Cd3Zn3C2S2 (Cmm2)

This crystal was built from Cd3Zn3C2Te2 (Cmm2; itself made from Cd3As2 by substitution) by replacing Te by S.

PBE: plane-wave DFT (GPAW), gave the structure
PET-MAD-S 1.6: machine-learned potential, relaxed for itself

Computing times, on virtual CPUs of a shared server
Method | k-points | One run
PBE (GPAW) | 6×6×5 | 2.3 min on 6 CPUs
PET-MAD-S 1.6 | n/a | under 1 s on 1 CPU
One run is the wall time to compute the 10-atom cell from scratch, at fixed geometry with those k-points, plus any analysis of its bands, orbitals and charges, which differs between methods.

The formation energy's elemental references include diamond-cubic C and the S8 molecule.

{"space_group": "Cmm2 (No. 35)", "abc_angstrom": [7.357, 8.142, 6.008], "angles": [90, 90, 90], "sites": [["C", "4e", 0, 0.2344, 0.7567], ["Zn", "4c", 0.25, 0.25, 0.948], ["Zn", "2a", 0, 0, 0.8703], ["Cd", "4c", 0.25, 0.25, 0.4893], ["Cd", "2b", 0, 0.5, 0.8358], ["S", "4d", 0.2444, 0, 0.2029]]}

At 0 K, PET-MAD-S 1.6 finds it unstable, with imaginary vibration in a supercell of 80 atoms (down to 31i cm⁻¹). In PBE it is unstable against its elements.

Property | Method and value
Formation energy (eV/atom) | PBE gives 0.315, PET-MAD-S 1.6 gives 0.205
Volume per atom (Å³) | PBE gives 17.99, PET-MAD-S 1.6 gives 17.54
Bulk modulus (GPa) | PET-MAD-S 1.6 gives 74

It has no band gap in PBE.